Relaxed structures: SnGeSiN4

In SnGeSiN4, one Sn atom in 4 (site 1 of 2) was replaced by Al, V or Ga. All runs used one cell of 28 atoms, in which the atoms and the lattice relaxed.

Al substituting for Sn (site 1 of 2) in SnGeSiN4 (Pm), 1 in 4, spin-polarized, relaxed in PBE:
28
Lattice="0 6.2443 0 3.9693 0 -6.94 -8.2278 -3.1221 -0.1627" pbc="T T T"
N 1.137 0.002 -6.831
N 1.137 3.12 -6.831
Ge 1.379 1.561 -5.852
Ge 1.3 4.683 -5.821
Al -1.719 -1.561 -5.394
Sn -1.7 1.561 -5.378
N -5.191 -1.561 -5.323
N -5.265 1.561 -5.246
N -2.51 -0.098 -4.672
N -2.51 3.221 -4.672
N 0.144 1.561 -4.485
N -0.012 4.683 -4.528
Sn -4.474 -0.008 -4.32
Sn -4.474 3.131 -4.32
Si 0.199 4.683 -2.785
Si 0.224 1.561 -2.743
N -4.269 -0.019 -2.295
N 1.044 0.004 -2.256
N -4.269 3.141 -2.295
N 1.044 3.118 -2.256
N -1.451 1.561 -2.107
N -1.429 4.683 -2.052
Ge -2.455 -0.008 -1.731
Ge -2.455 3.13 -1.731
Si -5.747 -0.027 -1.314
Si -5.747 3.149 -1.314
N -5.781 1.561 -0.498
N -5.767 -1.561 -0.388

V substituting for Sn (site 1 of 2) in SnGeSiN4 (Pm), 1 in 4, spin-polarized, relaxed in PBE:
28
Lattice="0 6.2537 0 3.9096 0 -7.041 -8.1456 -3.1269 -0.1897" pbc="T T T"
N 1.137 0.005 -6.896
N 1.137 3.122 -6.896
Ge 1.367 1.563 -5.9
Ge 1.278 4.69 -5.878
V -1.693 -1.563 -5.537
Sn -1.662 1.563 -5.546
N -5.149 -1.563 -5.339
N -5.202 1.563 -5.3
N -2.536 -0.121 -4.903
N -2.536 3.248 -4.903
N 0.115 1.563 -4.562
N -0.028 4.69 -4.574
Sn -4.481 -0.008 -4.308
Sn -4.481 3.135 -4.308
Si 0.216 1.563 -2.832
Si 0.196 4.69 -2.837
N -4.202 -0.012 -2.308
N 1.049 0.003 -2.341
N -4.202 3.139 -2.308
N 1.049 3.124 -2.341
N -1.45 1.563 -2.166
N -1.423 4.69 -2.092
Ge -2.42 -0.006 -1.694
Ge -2.42 3.133 -1.694
Si -5.705 -0.02 -1.376
Si -5.705 3.147 -1.376
N -5.77 -1.563 -0.469
N -5.785 1.563 -0.546

Ga substituting for Sn (site 1 of 2) in SnGeSiN4 (Pm), 1 in 4, spin-polarized, relaxed in PBE:
28
Lattice="0 6.2456 0 3.9425 0 -6.9196 -8.2315 -3.1228 -0.1955" pbc="T T T"
N 1.106 0.003 -6.849
N 1.106 3.12 -6.849
Ge 1.373 1.561 -5.875
Ge 1.298 4.684 -5.849
N -5.183 -1.561 -5.389
Ga -1.743 -1.561 -5.375
Sn -1.711 1.561 -5.357
N -5.257 1.561 -5.319
N -2.522 -0.065 -4.554
N -2.522 3.187 -4.554
N 0.147 1.561 -4.489
N 0.026 4.684 -4.517
Sn -4.517 -0.007 -4.34
Sn -4.517 3.129 -4.34
Si 0.195 4.684 -2.775
Si 0.218 1.561 -2.741
N -4.303 -0.011 -2.312
N 1.035 0.001 -2.251
N -4.303 3.134 -2.312
N 1.035 3.122 -2.251
N -1.448 1.561 -2.102
N -1.435 4.684 -2.06
Ge -2.47 -0.006 -1.786
Ge -2.47 3.128 -1.786
Si -5.776 -0.019 -1.329
Si -5.776 3.141 -1.329
N -5.823 1.561 -0.494
N -5.809 -1.561 -0.429
